Relaxed structures: W3MoSi8

Biaxial strain was applied to W3MoSi8 in the (010) plane. Positive strain is tensile. Indices refer to the conventional cell of the ordered crystal (P2/m). On the tetragonal axes of the simpler crystal in which Mo and W aren't told apart, (010) is of the type {110}. The atoms and the rest of the lattice relaxed, so that the only stress is the imposed one.

W3MoSi8 (P2/m), -3% biaxial strain in the (010) plane, relaxed in r2SCAN (VASP):
{"group": "P2/m", "cell": {"a": 4.38, "b": 4.589, "c": 7.615, "beta": 90.37}, "sites": [["Mo", "1f", 0, 0.5, 0.5], ["Si", "2m", 0.2487, 0, 0.5827], ["Si", "2m", 0.2512, 0, 0.9168], ["Si", "2n", 0.0008, 0.5, 0.1675], ["Si", "2n", 0.4985, 0.5, 0.3335], ["W", "1e", 0.5, 0.5, 0], ["W", "2m", 0.25, 0, 0.2502]]}

W3MoSi8 (P2/m), -3% biaxial strain in the (010) plane, relaxed in PBEsol (GPAW):
{"group": "P2/m", "cell": {"a": 4.386, "b": 4.581, "c": 7.606, "beta": 90.13}, "sites": [["Mo", "1f", 0, 0.5, 0.5], ["Si", "2m", 0.2488, 0, 0.5828], ["Si", "2m", 0.2508, 0, 0.9167], ["Si", "2n", 0.0005, 0.5, 0.1676], ["Si", "2n", 0.499, 0.5, 0.3339], ["W", "1e", 0.5, 0.5, 0], ["W", "2m", 0.2501, 0, 0.2503]]}

W3MoSi8 (P2/m), -1.5% biaxial strain in the (010) plane, relaxed in r2SCAN (VASP):
{"group": "P2/m", "cell": {"a": 4.448, "b": 4.566, "c": 7.733, "beta": 90.37}, "sites": [["Mo", "1f", 0, 0.5, 0.5], ["Si", "2m", 0.2481, 0, 0.5825], ["Si", "2m", 0.2518, 0, 0.917], ["Si", "2n", 0.0014, 0.5, 0.1677], ["Si", "2n", 0.4979, 0.5, 0.3332], ["W", "1e", 0.5, 0.5, 0], ["W", "2m", 0.2499, 0, 0.2502]]}

W3MoSi8 (P2/m), -1.5% biaxial strain in the (010) plane, relaxed in PBEsol (GPAW):
{"group": "P2/m", "cell": {"a": 4.454, "b": 4.557, "c": 7.724, "beta": 90.13}, "sites": [["Mo", "1f", 0, 0.5, 0.5], ["Si", "2m", 0.2483, 0, 0.5826], ["Si", "2m", 0.2513, 0, 0.9169], ["Si", "2n", 0.001, 0.5, 0.1677], ["Si", "2n", 0.4984, 0.5, 0.3336], ["W", "1e", 0.5, 0.5, 0], ["W", "2m", 0.25, 0, 0.2503]]}

W3MoSi8 (P2/m), +1.5% biaxial strain in the (010) plane, relaxed in r2SCAN (VASP):
{"group": "P2/m", "cell": {"a": 4.584, "b": 4.52, "c": 7.968, "beta": 90.37}, "sites": [["Mo", "1f", 0, 0.5, 0.5], ["Si", "2m", 0.2467, 0, 0.5818], ["Si", "2m", 0.2535, 0, 0.9174], ["Si", "2n", 0.003, 0.5, 0.168], ["Si", "2n", 0.4963, 0.5, 0.3325], ["W", "1e", 0.5, 0.5, 0], ["W", "2m", 0.2497, 0, 0.2503]]}

W3MoSi8 (P2/m), +1.5% biaxial strain in the (010) plane, relaxed in PBEsol (GPAW):
{"group": "P2/m", "cell": {"a": 4.589, "b": 4.508, "c": 7.959, "beta": 90.13}, "sites": [["Mo", "1f", 0, 0.5, 0.5], ["Si", "2m", 0.247, 0, 0.582], ["Si", "2m", 0.2528, 0, 0.9173], ["Si", "2n", 0.0024, 0.5, 0.168], ["Si", "2n", 0.4971, 0.5, 0.3329], ["W", "1e", 0.5, 0.5, 0], ["W", "2m", 0.2499, 0, 0.2503]]}

W3MoSi8 (P2/m), +3% biaxial strain in the (010) plane, relaxed in r2SCAN (VASP):
{"group": "P2/m", "cell": {"a": 4.651, "b": 4.497, "c": 8.086, "beta": 90.37}, "sites": [["Mo", "1f", 0, 0.5, 0.5], ["Si", "2m", 0.2459, 0, 0.5815], ["Si", "2m", 0.2544, 0, 0.9177], ["Si", "2n", 0.0039, 0.5, 0.1682], ["Si", "2n", 0.4954, 0.5, 0.3321], ["W", "1e", 0.5, 0.5, 0], ["W", "2m", 0.2496, 0, 0.2502]]}

W3MoSi8 (P2/m), +3% biaxial strain in the (010) plane, relaxed in PBEsol (GPAW):
{"group": "P2/m", "cell": {"a": 4.657, "b": 4.485, "c": 8.076, "beta": 90.13}, "sites": [["Mo", "1f", 0, 0.5, 0.5], ["Si", "2m", 0.2462, 0, 0.5817], ["Si", "2m", 0.2536, 0, 0.9175], ["Si", "2n", 0.0032, 0.5, 0.1682], ["Si", "2n", 0.4963, 0.5, 0.3325], ["W", "1e", 0.5, 0.5, 0], ["W", "2m", 0.2498, 0, 0.2503]]}

W3MoSi8 (P2/m), +3% biaxial strain in the (010) plane, other dimensions held, relaxed in r2SCAN (VASP):
{"group": "P2/m", "cell": {"a": 4.651, "b": 4.543, "c": 8.086, "beta": 90.37}, "sites": [["Mo", "1f", 0, 0.5, 0.5], ["Si", "2m", 0.2455, 0, 0.5814], ["Si", "2m", 0.2548, 0, 0.9178], ["Si", "2n", 0.0043, 0.5, 0.1683], ["Si", "2n", 0.4951, 0.5, 0.3319], ["W", "1e", 0.5, 0.5, 0], ["W", "2m", 0.2496, 0, 0.2503]]}

W3MoSi8 (P2/m), +3% biaxial strain in the (010) plane, other dimensions held, relaxed in PBEsol (GPAW):
{"group": "P2/m", "cell": {"a": 4.657, "b": 4.533, "c": 8.076, "beta": 90.13}, "sites": [["Mo", "1f", 0, 0.5, 0.5], ["Si", "2m", 0.246, 0, 0.5816], ["Si", "2m", 0.254, 0, 0.9176], ["Si", "2n", 0.0036, 0.5, 0.1683], ["Si", "2n", 0.496, 0.5, 0.3324], ["W", "1e", 0.5, 0.5, 0], ["W", "2m", 0.2498, 0, 0.2503]]}
